Relaxed structures: Ru3CoAgAl5

One point defect at a time was put into Ru3CoAgAl5: Al vacancy (next to 2 Ag, 4 Al, 1 Co and 3 Ru); Ru vacancy (next to 1 Ag, 7 Al, 2 Co and 4 Ru). The perfect cell has 30 atoms. Its lattice was held, and the atoms relaxed.

A neutral Al vacancy (next to 2 Ag, 4 Al, 1 Co and 3 Ru) in Ru3CoAgAl5 (Cm), 30-atom cell, spin-polarized, relaxed in r2SCAN:
29
Lattice="-1.3125 3.0998 6.1957 7.2583 -1.5499 -0.0299 1.3125 6.1996 -6.1957" pbc="T T T"
Ru 2.442 4.674 -4.308
Al 5.098 4.701 -3.622
Al 0.71 3.085 -2.96
Al 0.696 6.215 -2.987
Al 3.332 3.111 -2.514
Al 3.377 6.323 -2.357
Ru 6.134 3.103 -1.969
Ru 6.107 6.225 -1.922
Ru 1.876 1.512 -1.221
Ru 1.834 4.673 -1.22
Ru 1.646 7.761 -1.22
Al 4.599 1.553 -0.742
Al 4.595 4.649 -0.705
Co 0.045 3.086 -0.072
Co 0.02 6.176 -0.018
Al 2.677 -0.071 0.523
Al 2.626 6.264 0.54
Al 2.588 3.091 0.562
Ag 5.475 -0.057 1.119
Ag 5.521 3.081 1.226
Ag 5.475 6.278 1.156
Ru 1.141 1.528 1.881
Ru 1.149 4.64 1.886
Al 3.833 1.517 2.513
Al 3.793 4.633 2.531
Al -0.564 3.101 3.175
Al 2.092 2.962 3.809
Ru 4.846 3.086 4.231
Co 5.948 1.592 6.074

A neutral Al vacancy (next to 2 Ag, 4 Al, 1 Co and 3 Ru) in Ru3CoAgAl5 (Cm), 30-atom cell, spin-polarized, relaxed in PBEsol:
29
Lattice="-1.3052 3.076 6.1889 7.2271 -1.538 -0.0279 1.3052 6.152 -6.1889" pbc="T T T"
Ru 2.411 4.644 -4.298
Al 5.095 4.675 -3.617
Al 0.696 3.073 -2.975
Al 0.677 6.169 -2.995
Al 3.323 3.099 -2.51
Al 3.369 6.27 -2.333
Ru 6.122 3.082 -1.925
Ru 6.091 6.188 -1.875
Ru 1.85 1.512 -1.231
Ru 1.786 4.634 -1.204
Ru 1.618 7.691 -1.227
Al 4.586 1.535 -0.727
Al 4.587 4.612 -0.665
Co 0.046 3.021 -0.086
Co 0.013 6.134 -0.021
Al 2.642 -0.079 0.508
Al 2.612 6.229 0.539
Al 2.566 3.064 0.564
Ag 5.449 -0.075 1.091
Ag 5.46 6.261 1.135
Ag 5.514 3.041 1.228
Ru 1.128 1.511 1.875
Ru 1.138 4.607 1.88
Al 3.83 1.486 2.506
Al 3.796 4.608 2.521
Al -0.572 3.062 3.158
Al 2.096 2.933 3.808
Ru 4.838 3.056 4.228
Co -1.264 3.153 6.085

A neutral Ru vacancy (next to 1 Ag, 7 Al, 2 Co and 4 Ru) in Ru3CoAgAl5 (Cm), 30-atom cell, spin-polarized, relaxed in r2SCAN:
29
Lattice="-1.3125 3.0998 6.1957 7.2583 -1.5499 -0.0299 1.3125 6.1996 -6.1957" pbc="T T T"
Ru 2.412 4.642 -4.284
Al 5.124 4.703 -3.667
Al 0.725 3.117 -2.954
Al 0.714 6.163 -2.882
Al 3.31 6.299 -2.6
Al 3.376 3.094 -2.53
Ru 6.173 6.197 -1.953
Ru 6.08 3.078 -1.937
Ru 1.852 1.556 -1.27
Ru 1.879 4.636 -1.185
Ru 1.872 7.771 -1.173
Al 4.482 1.482 -0.721
Al 4.535 4.678 -0.729
Al 4.537 7.777 -0.73
Co 0.065 3.093 -0.124
Co 0.055 6.236 -0.059
Al 2.607 6.216 0.6
Al 2.376 0.183 0.722
Al 2.481 2.941 0.691
Ag 5.633 -0.034 1.207
Ag 5.591 3.11 1.159
Ag 5.516 6.218 1.232
Ru 1.139 4.652 1.855
Al 3.989 1.544 2.506
Al 3.816 4.6 2.507
Al -0.576 3.109 3.247
Al 2.009 2.998 3.556
Ru 4.836 3.114 4.268
Co -1.275 3.071 6.108

A neutral Ru vacancy (next to 1 Ag, 7 Al, 2 Co and 4 Ru) in Ru3CoAgAl5 (Cm), 30-atom cell, spin-polarized, relaxed in PBEsol:
29
Lattice="-1.3052 3.076 6.1889 7.2271 -1.538 -0.0279 1.3052 6.152 -6.1889" pbc="T T T"
Ru 2.385 4.58 -4.262
Al 5.107 4.646 -3.673
Al 0.704 3.091 -2.92
Al 0.709 6.113 -2.883
Al 3.311 6.259 -2.612
Al 3.361 3.058 -2.484
Ru 6.159 6.157 -1.963
Ru 6.068 3.064 -1.895
Ru 1.809 1.503 -1.264
Ru 1.853 4.626 -1.174
Ru 1.86 7.715 -1.178
Al 4.502 1.473 -0.661
Al 4.522 4.66 -0.707
Al 4.524 7.703 -0.704
Co 7.252 7.595 -0.172
Co 0.046 3.086 -0.126
Co 0.062 6.246 -0.117
Al 2.592 6.178 0.603
Al 2.316 0.176 0.741
Al 2.39 2.919 0.675
Ag 5.647 -0.068 1.202
Ag 5.594 3.133 1.153
Ag 5.504 6.163 1.245
Ru 1.124 4.64 1.861
Al 3.993 1.545 2.45
Al 3.818 4.576 2.5
Al -0.559 3.072 3.187
Al 2.027 2.988 3.562
Ru 4.822 3.068 4.284
